Relaxed structures: Hf4SnS7Se3

One point defect at a time was put into Hf4SnS7Se3: Se vacancy (site 2 of 3); Hf vacancy (site 3 of 4); Hf vacancy (site 4 of 4). The perfect cell has 45 atoms. Its lattice was held, and the atoms relaxed.

Hf4SnS7Se3 (P3m1), relaxed in r2SCAN+D3(BJ):
{"group": "P3m1", "cell": {"a": 3.676, "c": 29.975}, "sites": [["Hf", "1a", 0, 0, 0.399], ["Hf", "1a", 0, 0, 0.602], ["Hf", "1a", 0, 0, 0.7969], ["Hf", "1a", 0, 0, 0.9999], ["S", "1b", "1/3", "2/3", 0.3526], ["S", "1b", "1/3", "2/3", 0.5548], ["S", "1b", "1/3", "2/3", 0.7497], ["S", "1c", "2/3", "1/3", 0.0464], ["S", "1c", "2/3", "1/3", 0.2525], ["S", "1c", "2/3", "1/3", 0.6493], ["S", "1c", "2/3", "1/3", 0.8441], ["Se", "1b", "1/3", "2/3", 0.1499], ["Se", "1b", "1/3", "2/3", 0.9462], ["Se", "1c", "2/3", "1/3", 0.4528], ["Sn", "1a", 0, 0, 0.2037]]}

Hf4SnS7Se3 (P3m1), relaxed in rVV10:
{"group": "P3m1", "cell": {"a": 3.723, "c": 29.847}, "sites": [["Hf", "1a", 0, 0, 0.0002], ["Hf", "1a", 0, 0, 0.2034], ["Hf", "1a", 0, 0, 0.3978], ["Hf", "1a", 0, 0, 0.601], ["S", "1b", "1/3", "2/3", 0.1554], ["S", "1b", "1/3", "2/3", 0.3498], ["S", "1b", "1/3", "2/3", 0.7456], ["S", "1b", "1/3", "2/3", 0.9531], ["S", "1c", "2/3", "1/3", 0.2512], ["S", "1c", "2/3", "1/3", 0.4457], ["S", "1c", "2/3", "1/3", 0.6479], ["Se", "1b", "1/3", "2/3", 0.5459], ["Se", "1c", "2/3", "1/3", 0.0552], ["Se", "1c", "2/3", "1/3", 0.8517], ["Sn", "1a", 0, 0, 0.796]]}

A neutral Se vacancy (site 2 of 3) in Hf4SnS7Se3 (P3m1), 45-atom cell, spin-polarized, relaxed in r2SCAN+D3(BJ):
{"group": "P31m", "cell": {"a": 6.367, "c": 29.975}, "sites": [["Hf", "3c", 0, 0.3333, 0.3978], ["Hf", "3c", 0, "1/3", 0.2029], ["Hf", "3c", 0, 0.3333, 0.9998], ["Hf", "3c", 0, 0.3877, 0.6051], ["S", "1a", 0, 0, 0.1557], ["S", "1a", 0, 0, 0.3507], ["S", "1a", 0, 0, 0.7474], ["S", "1a", 0, 0, 0.9533], ["S", "2b", "1/3", "2/3", 0.1557], ["S", "2b", "1/3", "2/3", 0.3507], ["S", "2b", "1/3", "2/3", 0.747], ["S", "2b", "1/3", "2/3", 0.9533], ["S", "3c", 0, 0.6667, 0.2501], ["S", "3c", 0, 0.6671, 0.4453], ["S", "3c", 0, 0.7042, 0.6467], ["Se", "2b", "1/3", "2/3", 0.546], ["Se", "3c", 0, 0.6666, 0.85], ["Se", "3c", 0, 0.6667, 0.0535], ["Sn", "3c", 0, 0.3336, 0.7962]]}

A neutral Se vacancy (site 2 of 3) in Hf4SnS7Se3 (P3m1), 45-atom cell, spin-polarized, relaxed in rVV10:
{"group": "P31m", "cell": {"a": 6.449, "c": 29.847}, "sites": [["Hf", "3c", 0, "1/3", 0.2033], ["Hf", "3c", 0, 0.3333, 0.9999], ["Hf", "3c", 0, 0.3333, 0.3979], ["Hf", "3c", 0, 0.3866, 0.6042], ["S", "1a", 0, 0, 0.1554], ["S", "1a", 0, 0, 0.3502], ["S", "1a", 0, 0, 0.7454], ["S", "1a", 0, 0, 0.9528], ["S", "2b", "1/3", "2/3", 0.1554], ["S", "2b", "1/3", "2/3", 0.3502], ["S", "2b", "1/3", "2/3", 0.745], ["S", "2b", "1/3", "2/3", 0.9528], ["S", "3c", 0, 0.6667, 0.2513], ["S", "3c", 0, 0.6673, 0.4463], ["S", "3c", 0, 0.7026, 0.6468], ["Se", "2b", "1/3", "2/3", 0.5441], ["Se", "3c", 0, 0.6666, 0.8515], ["Se", "3c", 0, 0.6667, 0.0549], ["Sn", "3c", 0, 0.3337, 0.7958]]}

A neutral Hf vacancy (site 3 of 4) in Hf4SnS7Se3 (P3m1), 45-atom cell, relaxed in r2SCAN+D3(BJ):
44
Lattice="0 6.3665 0 -5.5136 -3.1833 0 0 0 29.9748" pbc="T T T"
Hf -3.782 0.062 0.003
Hf -0.106 0.062 0.003
Hf -1.944 3.245 0.003
Se -1.947 -0.998 1.612
Se -3.785 2.186 1.612
Se -0.109 2.186 1.612
S -3.962 -1.986 4.668
S -2.121 1.192 4.67
S -0.284 4.379 4.668
Hf -3.963 0.134 6.084
Hf -0.288 0.136 6.089
Hf -2.124 3.318 6.08
S -2.126 -0.935 7.503
S -3.969 2.263 7.489
S -0.284 2.261 7.504
S -2.423 1.222 10.233
S -4.136 -2.02 10.931
S -0.331 4.748 11.19
Hf -1.916 2.917 11.87
Hf -3.656 0.224 12.018
S -5.244 -1.607 12.697
S -1.44 5.161 12.957
S -3.154 1.922 13.651
Se -5.232 0.932 16.408
Se -1.542 0.929 16.419
Se -3.39 4.125 16.404
Hf -3.391 -0.125 18.024
Hf -5.227 3.056 18.023
Hf -1.553 3.058 18.021
S -5.229 -1.186 19.412
S -3.392 1.998 19.41
S -1.554 5.179 19.412
S -5.401 1.018 22.409
S -1.726 1.018 22.409
S -3.563 4.201 22.409
Sn -3.571 -0.039 23.871
Sn -5.409 3.144 23.871
Sn -1.733 3.144 23.871
Se -5.417 -1.097 25.486
Se -3.579 2.087 25.486
Se -1.741 5.27 25.486
S -3.78 -2.061 28.585
S -1.943 1.122 28.585
S -0.105 4.305 28.585

A neutral Hf vacancy (site 3 of 4) in Hf4SnS7Se3 (P3m1), 45-atom cell, relaxed in rVV10:
44
Lattice="0 6.4488 0 -5.5848 -3.2244 0 0 0 29.8474" pbc="T T T"
Hf -3.833 0.069 0.009
Hf -0.11 0.069 0.009
Hf -1.972 3.293 0.009
Se -1.975 -1.004 1.65
Se -3.837 2.22 1.65
Se -0.114 2.22 1.65
S -4 -2.01 4.645
S -2.135 1.21 4.648
S -0.275 4.438 4.646
Hf -4.001 0.137 6.075
Hf -0.279 0.14 6.085
Hf -2.137 3.363 6.071
S -2.14 -0.946 7.51
S -4.008 2.295 7.494
S -0.274 2.294 7.512
S -2.436 1.235 10.168
S -4.201 -2.062 10.877
S -0.346 4.791 11.1
Hf -1.94 2.944 11.833
Hf -3.715 0.223 11.947
S -5.314 -1.623 12.683
S -1.462 5.229 12.906
S -3.224 1.936 13.609
Se -5.306 0.94 16.288
Se -1.563 0.937 16.299
Se -3.437 4.178 16.284
Hf -3.44 -0.129 17.937
Hf -5.298 3.092 17.935
Hf -1.577 3.095 17.934
S -5.3 -1.204 19.335
S -3.439 2.022 19.333
S -1.578 5.243 19.335
S -5.469 1.03 22.252
S -1.746 1.03 22.252
S -3.608 4.254 22.252
Sn -3.618 -0.039 23.755
Sn -5.48 3.185 23.755
Sn -1.757 3.185 23.755
Se -5.49 -1.109 25.42
Se -3.628 2.116 25.42
Se -1.767 5.34 25.42
S -3.832 -2.081 28.452
S -1.971 1.143 28.452
S -0.109 4.367 28.452

A neutral Hf vacancy (site 4 of 4) in Hf4SnS7Se3 (P3m1), 45-atom cell, relaxed in r2SCAN+D3(BJ):
{"group": "P31m", "cell": {"a": 6.367, "c": 29.975}, "sites": [["Hf", "1a", 0, 0, 0.0003], ["Hf", "1a", 0, 0, 0.1994], ["Hf", "1a", 0, 0, 0.39], ["Hf", "2b", "1/3", "2/3", 0.0003], ["Hf", "2b", "1/3", "2/3", 0.1994], ["Hf", "2b", "1/3", "2/3", 0.3903], ["Hf", "2b", "1/3", "2/3", 0.6193], ["S", "3c", 0, 0.3322, 0.4372], ["S", "3c", 0, 0.3333, 0.2464], ["S", "3c", 0, 0.3336, 0.6569], ["S", "3c", 0, 0.666, 0.3431], ["S", "3c", 0, 0.6667, 0.1522], ["S", "3c", 0, 0.6667, 0.954], ["S", "3c", 0, 0.6669, 0.7518], ["Se", "3c", 0, "1/3", 0.0539], ["Se", "3c", 0, 0.3334, 0.8546], ["Se", "3c", 0, 0.5428, 0.5466], ["Sn", "1a", 0, 0, 0.7999], ["Sn", "2b", "1/3", "2/3", 0.8]]}

A neutral Hf vacancy (site 4 of 4) in Hf4SnS7Se3 (P3m1), 45-atom cell, relaxed in rVV10:
{"group": "P31m", "cell": {"a": 6.449, "c": 29.847}, "sites": [["Hf", "1a", 0, 0, 0.0005], ["Hf", "1a", 0, 0, 0.1999], ["Hf", "1a", 0, 0, 0.3903], ["Hf", "2b", "1/3", "2/3", 0.0005], ["Hf", "2b", "1/3", "2/3", 0.1999], ["Hf", "2b", "1/3", "2/3", 0.3903], ["Hf", "2b", "1/3", "2/3", 0.6192], ["S", "3c", 0, 0.3324, 0.4379], ["S", "3c", 0, 0.3328, 0.6572], ["S", "3c", 0, 0.3333, 0.2475], ["S", "3c", 0, 0.6662, 0.3425], ["S", "3c", 0, 0.6667, 0.152], ["S", "3c", 0, 0.6667, 0.9536], ["S", "3c", 0, 0.667, 0.7496], ["Se", "3c", 0, "1/3", 0.0554], ["Se", "3c", 0, 0.3335, 0.856], ["Se", "3c", 0, 0.5444, 0.5452], ["Sn", "1a", 0, 0, 0.7991], ["Sn", "2b", "1/3", "2/3", 0.7992]]}
